Relaxed structures: SnSi7C8

The amount of N in SnSi7C8 was varied, by putting it in place of one C atom (site 2 of 8) in cells of 32 and 16 atoms. In each cell the atoms and the lattice relaxed.

N substituting for C (site 2 of 8) in SnSi7C8 (Pm), 6.25% N, relaxed in r2SCAN (VASP):
32
Lattice="0 6.2659 0 -5.4438 3.1329 -0.0035 0.0067 -3.1329 10.236" pbc="T T T"
C -2.866 4.699 0.089
C -2.86 7.832 0.069
C -5.282 3.151 0.18
C -5.282 6.247 0.18
Si -2.746 1.566 1.947
Si -2.709 4.699 1.95
Si -5.432 3.105 1.995
Si -5.432 6.294 1.995
C -1.817 3.124 2.567
N -4.527 4.699 2.621
C -1.817 6.274 2.567
C -4.521 7.832 2.616
Si -1.818 0.006 4.487
Si -4.524 1.566 4.486
Si -1.818 3.127 4.487
Si -4.53 4.699 4.49
C -5.428 3.141 5.046
C -5.428 6.258 5.046
C -2.732 1.566 5.105
C -2.739 4.699 5.076
Si -5.424 3.14 6.933
Si -5.424 6.259 6.933
Si -2.74 1.566 7.002
Si -2.748 4.699 6.987
C -0.906 -1.566 7.438
C -0.905 1.566 7.475
C -3.636 0 7.676
C -3.636 3.133 7.676
Sn -0.899 -1.566 9.56
Si -3.632 0 9.634
Sn -0.888 1.566 9.603
Si -3.632 3.133 9.634

N substituting for C (site 2 of 8) in SnSi7C8 (Pm), 6.25% N, relaxed in PBE (VASP):
32
Lattice="0 6.3038 0 -5.4743 3.1519 -0.0028 0.0054 -3.1519 10.2877" pbc="T T T"
C -2.883 4.728 0.089
C -2.877 7.88 0.07
C -5.31 3.171 0.182
C -5.31 6.285 0.182
Si -2.762 1.576 1.959
Si -5.465 3.122 2.009
Si -2.723 4.728 1.961
Si -5.465 6.333 2.009
C -1.83 3.143 2.581
N -4.554 4.728 2.635
C -1.83 6.313 2.581
C -4.547 7.88 2.631
Si -1.829 0.005 4.511
Si -4.551 1.576 4.511
Si -1.829 3.146 4.511
Si -4.556 4.728 4.514
C -2.748 1.576 5.131
C -5.459 3.159 5.071
C -2.755 4.728 5.102
C -5.459 6.296 5.071
Si -2.756 1.576 7.038
Si -5.454 3.159 6.968
Si -2.765 4.728 7.022
Si -5.454 6.297 6.968
C -0.911 -1.576 7.472
C -0.91 1.576 7.51
C -3.656 0 7.715
C -3.656 3.152 7.715
Sn -0.904 -1.576 9.609
Si -3.653 0 9.68
Sn -0.893 1.576 9.653
Si -3.653 3.152 9.68

N substituting for C (site 2 of 8) in SnSi7C8 (Pm), 12.5% N, relaxed in r2SCAN (VASP):
16
Lattice="0 3.1289 0 5.4415 0 0.0003 -0.0006 0 -10.2" pbc="T T T"
C 2.579 1.564 -10.111
C 0.172 0 -10.001
Si 2.736 1.564 -8.263
Si 5.433 0 -8.207
C 3.615 0 -7.629
N 0.918 1.564 -7.582
Si 3.617 0 -5.719
Si 0.914 1.564 -5.713
C 0.014 0 -5.195
C 2.698 1.564 -5.134
Si 0.019 0 -3.296
Si 2.686 1.564 -3.229
C 4.529 1.564 -2.782
C 1.799 0 -2.548
Sn 4.545 1.564 -0.65
Si 1.81 0 -0.597

N substituting for C (site 2 of 8) in SnSi7C8 (Pm), 12.5% N, relaxed in PBE (VASP):
16
Lattice="0 3.1503 0 5.4717 0 -0.0004 0.0008 0 -10.2485" pbc="T T T"
C 2.593 1.575 -10.162
C 0.176 0 -10.048
Si 2.753 1.575 -8.301
Si 5.465 0 -8.24
C 3.635 0 -7.665
N 0.924 1.575 -7.619
Si 3.638 0 -5.746
Si 0.919 1.575 -5.74
C 0.015 0 -5.222
C 2.715 1.575 -5.159
Si 0.021 0 -3.313
Si 2.7 1.575 -3.244
C 4.555 1.575 -2.799
C 1.81 0 -2.56
Sn 4.572 1.575 -0.652
Si 1.82 0 -0.603
